Relaxed structures: Na2ScInBr6

In Na2ScInBr6, every Br atom was replaced by Cl or I. Each began in the structure of Na2ScInBr6, and the atoms and the lattice relaxed within its symmetry.

Na2ScInBr6 (R3), relaxed in r2SCAN (our DFT code):
{"group": "R3", "cell": {"a": 7.36, "c": 20.281}, "sites": [["Br", "9b", 0.0018, 0.3034, 0.7662], ["Br", "9b", 0.0312, 0.6328, 0.2796], ["In", "3a", 0, 0, 0.2132], ["Na", "3a", 0, 0, 0.0222], ["Na", "3a", 0, 0, 0.5039], ["Sc", "3a", 0, 0, 0.6951]]}

Na2ScInBr6 (R3), relaxed in PBEsol (our DFT code):
{"group": "R3", "cell": {"a": 7.326, "c": 19.974}, "sites": [["Br", "9b", 0.0097, 0.3056, 0.7678], ["Br", "9b", 0.0242, 0.7271, 0.6134], ["In", "3a", 0, 0, 0.2101], ["Na", "3a", 0, 0, 0.0197], ["Na", "3a", 0, 0, 0.5028], ["Sc", "3a", 0, 0, 0.6957]]}

Na2ScInBr6 (R3), relaxed in LDA (Quantum ESPRESSO):
{"group": "R3", "cell": {"a": 7.156, "c": 19.508}, "sites": [["Br", "9b", 0.0325, 0.3595, 0.8982], ["Br", "9b", 0.0622, 0.7006, 0.0551], ["In", "3a", 0, 0, 0.7894], ["Na", "3a", 0, 0, 0.4966], ["Na", "3a", 0, 0, 0.9776], ["Sc", "3a", 0, 0, 0.305]]}

Na2ScInBr6 (R3), relaxed in r2SCAN+SOC (our DFT code):
{"group": "R3", "cell": {"a": 7.36, "c": 20.282}, "sites": [["Br", "9b", 0.0017, 0.3035, 0.7661], ["Br", "9b", 0.0312, 0.6329, 0.2796], ["In", "3a", 0, 0, 0.2132], ["Na", "3a", 0, 0, 0.0222], ["Na", "3a", 0, 0, 0.5039], ["Sc", "3a", 0, 0, 0.6952]]}

Na2ScInCl6 (R3), relaxed in PBEsol (our DFT code):
{"group": "R3", "cell": {"a": 6.96, "c": 19.024}, "sites": [["Cl", "9b", 0.0061, 0.303, 0.766], ["Cl", "9b", 0.0319, 0.7367, 0.614], ["In", "3a", 0, 0, 0.2145], ["Na", "3a", 0, 0, 0.0193], ["Na", "3a", 0, 0, 0.5014], ["Sc", "3a", 0, 0, 0.6965]]}

Na2ScInCl6 (R3), relaxed in r2SCAN+SOC (our DFT code):
{"group": "R3", "cell": {"a": 6.981, "c": 19.218}, "sites": [["Cl", "9b", 0.0321, 0.6223, 0.2797], ["Cl", "9b", 0.0327, 0.364, 0.4312], ["In", "3a", 0, 0, 0.219], ["Na", "3a", 0, 0, 0.0223], ["Na", "3a", 0, 0, 0.502], ["Sc", "3a", 0, 0, 0.6956]]}

Na2ScInI6 (R3), relaxed in PBEsol (our DFT code):
{"group": "R3", "cell": {"a": 7.851, "c": 21.373}, "sites": [["I", "9b", 0.0364, 0.3582, 0.8971], ["I", "9b", 0.0474, 0.6807, 0.0538], ["In", "3a", 0, 0, 0.7959], ["Na", "3a", 0, 0, 0.4945], ["Na", "3a", 0, 0, 0.9797], ["Sc", "3a", 0, 0, 0.3056]]}

Na2ScInI6 (R3), relaxed in LDA (Quantum ESPRESSO):
{"group": "R3", "cell": {"a": 7.666, "c": 20.985}, "sites": [["I", "9b", 0.0302, 0.3577, 0.8969], ["I", "9b", 0.0462, 0.6874, 0.055], ["In", "3a", 0, 0, 0.7963], ["Na", "3a", 0, 0, 0.4929], ["Na", "3a", 0, 0, 0.9771], ["Sc", "3a", 0, 0, 0.3063]]}

Na2ScInI6 (R3), relaxed in r2SCAN+SOC (our DFT code):
{"group": "R3", "cell": {"a": 7.923, "c": 21.872}, "sites": [["I", "9b", 0.005, 0.3071, 0.7679], ["I", "9b", 0.0196, 0.7165, 0.613], ["In", "3a", 0, 0, 0.2059], ["Na", "3a", 0, 0, 0.0219], ["Na", "3a", 0, 0, 0.5069], ["Sc", "3a", 0, 0, 0.6943]]}

Na2ScInCl6 (R3), held on the lattice of Na2ScInBr6, relaxed in r2SCAN (our DFT code):
{"group": "R3", "cell": {"a": 7.36, "c": 20.281}, "sites": [["Cl", "9b", 0.0016, 0.2912, 0.7599], ["Cl", "9b", 0.0269, 0.7427, 0.6163], ["In", "3a", 0, 0, 0.2279], ["Na", "3a", 0, 0, 0.0177], ["Na", "3a", 0, 0, 0.5014], ["Sc", "3a", 0, 0, 0.6961]]}

Na2ScInCl6 (R3), held on the lattice of Na2ScInBr6, relaxed in PBEsol (our DFT code):
{"group": "R3", "cell": {"a": 7.326, "c": 19.975}, "sites": [["Cl", "9b", 0.0523, 0.3704, 0.9049], ["Cl", "9b", 0.069, 0.6791, 0.05], ["In", "3a", 0, 0, 0.7797], ["Na", "3a", 0, 0, 0.4965], ["Na", "3a", 0, 0, 0.9845], ["Sc", "3a", 0, 0, 0.3029]]}

Na2ScInCl6 (R3), held on the lattice of Na2ScInBr6, relaxed in r2SCAN+SOC (our DFT code):
{"group": "R3", "cell": {"a": 7.36, "c": 20.282}, "sites": [["Cl", "9b", 0.0016, 0.2912, 0.7598], ["Cl", "9b", 0.0268, 0.7426, 0.6163], ["In", "3a", 0, 0, 0.228], ["Na", "3a", 0, 0, 0.0178], ["Na", "3a", 0, 0, 0.5014], ["Sc", "3a", 0, 0, 0.6961]]}
